Computed properties of InAuTe (P63/mmc)

InAuTe was built from AgAuTe (Cmcm; itself made from AgCuS by substitution) by replacing Ag by Cu, then replacing Cu by In.

Method
The geometry is from PBEsol (Quantum ESPRESSO, 50 Ry cutoff) under symmetry constraints. Values from the machine-learned potential PET-OMat-S and PBE (VASP) follow a separate relaxation.

Computing times, on virtual CPUs of a shared server
Method | k-points | One run
PBEsol (Quantum ESPRESSO) | 10×10×6 | 2.3 min on 4 CPUs
PBE (VASP) | 10×10×6 | not given
r2SCAN (VASP) | 10×10×6 | not given
PET-OMat-S | n/a | under 1 s on 1 CPU
One run is the wall time to compute the 6-atom cell from scratch, at fixed geometry with those k-points, plus any analysis of its bands, orbitals and charges, which differs between methods.

An atom moved by 1.3 Å as the cell relaxed, so its bonds may not be those that it was built with. The cell's proportions changed by 29% as it relaxed. A machine-learned potential finds that this structure, once disturbed, distorts and gains at least 20 meV per atom. Relaxed with PBEsol (VASP) in place of PBEsol (Quantum ESPRESSO), this cell has proportions that differ by 4%, so its geometry is uncertain.

Structure
The crystal is hexagonal (P63/mmc). Its primitive cell in extended XYZ format, in Å:
6
Lattice="2.3691 -4.1033 0 2.3691 4.1033 0 0 0 8.101" pbc="T T T"
In 0 0 4.051
In 0 0 0
Te 2.369 1.368 6.076
Te 2.369 -1.368 2.025
Au 2.369 1.368 2.025
Au 2.369 -1.368 6.076

Properties
Formation energy (eV/atom): PBEsol gives −0.029, PET-OMat-S gives −0.148, PBE gives −0.113
Volume per atom (Å³): PBEsol gives 26.25, PET-OMat-S gives 28.23, PBE gives 29.62
Highest TO phonon at Γ (cm⁻¹): PET-OMat-S gives 119

It has no band gap in PBEsol.

Stability
At 0 K, PBEsol in the program VASP finds it unstable, with imaginary vibration at the zone centre (down to 47i cm⁻¹).